Monoclinic Mg2TaO3 from first principles

This crystal was modelled from Mg2VO3 (Immm) by replacing V by Ta.

We optimised the atoms and lattice with plane-wave r2SCAN in our DFT code, keeping the symmetry. For comparison we relaxed it with the hybrid HSE06 (our DFT code) and the machine-learned potential PET-OMat-S.

Computing times, on virtual CPUs of a shared AMD EPYC server
Method | k-points | One run
r2SCAN (our DFT code) | 8×8×7 | 87 s on 1 CPU
LAK (VASP) | 8×8×7 | not given
MGGAC (VASP) | 8×8×7 | not given
HSE06 (our DFT code) | 8×8×7 | 86 s on 8 CPUs
PET-OMat-S | n/a | under 1 s on 1 CPU
One run is the wall time to compute the 12-atom cell from scratch, at fixed geometry with those k-points, plus any analysis of its bands, orbitals and charges, which differs between methods.

To within 0.02 Å, the relaxed crystal has the higher symmetry Immm. A machine-learned potential finds that this structure, once disturbed, distorts and gains at least 50 meV per atom. In a test of crystals so near a higher symmetry, about one in twenty had stopped over 1 meV per atom short of its minimum. HSE06 tends to make a metal's bands too wide and its moments too large, so a GGA is often nearer to measurement. The density of states is a broadened average over interpolated bands, and can be 20% or more from the value at the Fermi level itself.

The crystal is monoclinic (C2/m). Its 12-atom cell in fractional coordinates:
a, b, c = 5.44, 5.44, 5.213 Å; α, β, γ = 100.9°, 79.1°, 57.28°
O 0.25 0.75 0.25
O 0.9357 0.4357 0.25
O 0.0643 0.5643 0.75
O 0.75 0.25 0.75
O 0.4357 0.9357 0.75
O 0.5643 0.0643 0.25
Mg 0.3356 0.3356 0
Mg 0.6644 0.6644 0
Mg 0.8356 0.8356 0.5
Mg 0.1644 0.1644 0.5
Ta 0 0 0
Ta 0.5 0.5 0.5

Method | Formation energy (eV/atom) | Volume per atom (Å³) | Density of states within 0.4 eV of E_F (states/eV per atom)
r2SCAN | −2.181 | 9.94 | 0.30
HSE06 | −1.999 | 9.87 | 0.23
PET-OMat-S | n/a | 10.31 | n/a

It has no band gap in r2SCAN, and the states at the Fermi level are mainly Ta d. It has none in HSE06 either.

At 0 K, r2SCAN finds it unstable, with imaginary vibration at the zone centre (down to 215i cm⁻¹).